Computed properties of AuCd2GaS4 (I-42m)

This crystal was modelled from AgCd2GaS4 (I-42m) by replacing Ag by Au.

How was it computed?
HSE06: hybrid DFT (VASP), gave the structure
r2SCAN: meta-GGA DFT (VASP), relaxed for itself
PET-MAD-S 1.6+D3(BJ): machine-learned potential, relaxed for itself

Computing times, on virtual CPUs of a shared Intel Xeon server
Method | k-points | One run
HSE06 (VASP) | 3×3×3 | 5.5 min on 6 CPUs
r2SCAN (VASP) | 7×7×7 | 4.2 min on 6 CPUs
SCAN+rVV10 (VASP) | 7×7×7 | 11 min on 4 CPUs
mBJ (VASP) | 7×7×7 | 4.4 min on 1 CPU
SCAN0 (VASP) | 3×3×3 | 4.1 min on 8 CPUs
PET-MAD-S 1.6+D3(BJ) | n/a | under 1 s on 1 CPU
One run is the wall time to compute the 8-atom cell from scratch, at fixed geometry with those k-points, plus any analysis of its bands, orbitals and charges, which differs between methods. Semilocal runs correct the energies, forces and stresses of HSE06 (VASP) and SCAN0 (VASP) for a coarse k-mesh, and a single run's time leaves them out.

A machine-learned potential finds that this structure, once disturbed, distorts and gains at least 9 meV per atom. The formation energy's elemental references include the S8 molecule. The HSE06 k-mesh is coarse, which can put its gap about 0.05 eV off.

What does the calculation predict?
Method | Band gap (eV) | Formation energy (eV/atom) | Volume per atom (Å³) | Harmonic-mean electron mass (m_e)
HSE06 | 1.45 | −0.593 | 23.36 | 0.148
r2SCAN | 0.77 | −0.625 | 23.25 | 0.120
PET-MAD-S 1.6+D3(BJ) | n/a | −0.679 | 22.85 | n/a

In HSE06 the gap is direct; the valence edge is mainly S p and Au d; the conduction edge is mainly S s and Cd s. SCAN0 typically makes a semiconductor's gap 0.7 eV too wide. The hybrid SCAN0 in the program VASP disagrees on the band gap, giving 2.23 eV. Local-orbital LDA in the program GPAW disagrees on the band gap, giving 0.17 eV.

What is known of its stability?
At 0 K, PET-MAD-S 1.6+D3(BJ) finds it unstable, with imaginary vibration at the zone centre (down to 45i cm⁻¹).

Where are the atoms?
The crystal is tetragonal (I-42m). Its primitive cell in extended XYZ format, in Å:
8
Lattice="-2.8877 2.8877 5.6033 2.8877 -2.8877 5.6033 2.8877 2.8877 -5.6033" pbc="T T T"
S 1.338 -1.338 4.31
S 1.549 1.549 1.293
S -1.338 1.338 4.31
S 1.338 1.338 6.896
Ga 0 0 5.603
Au 0 0 0
Cd 2.888 0 2.802
Cd 0 2.888 2.802